Relaxed structures: FeSe2

In FeSe2, every Se atom was replaced by S or Te. Each began in the structure of FeSe2, and the atoms and the lattice relaxed within its symmetry.

FeSe2 (Pnnm), relaxed in TPSS (VASP) (doubtful):
{"group": "Pnnm", "cell": {"a": 4.803, "b": 5.771, "c": 3.584}, "sites": [["Fe", "2a", 0, 0, 0], ["Se", "4g", 0.2162, 0.3678, 0]]}

FeSe2 (Pnnm), relaxed in LDA (SIESTA) (doubtful):
{"group": "Pnnm", "cell": {"a": 4.786, "b": 5.715, "c": 3.538}, "sites": [["Fe", "2a", 0, 0, 0], ["Se", "4g", 0.2213, 0.3648, 0]]}

FeTe2 (Pnnm), relaxed in PBE (Quantum ESPRESSO):
{"group": "Pnnm", "cell": {"a": 5.264, "b": 6.261, "c": 3.895}, "sites": [["Fe", "2a", 0, 0, 0], ["Te", "4g", 0.2277, 0.3611, 0]]}

FeTe2 (Pnnm), relaxed in TPSS (VASP):
{"group": "Pnnm", "cell": {"a": 5.242, "b": 6.231, "c": 3.867}, "sites": [["Fe", "2a", 0, 0, 0], ["Te", "4g", 0.2266, 0.3614, 0]]}
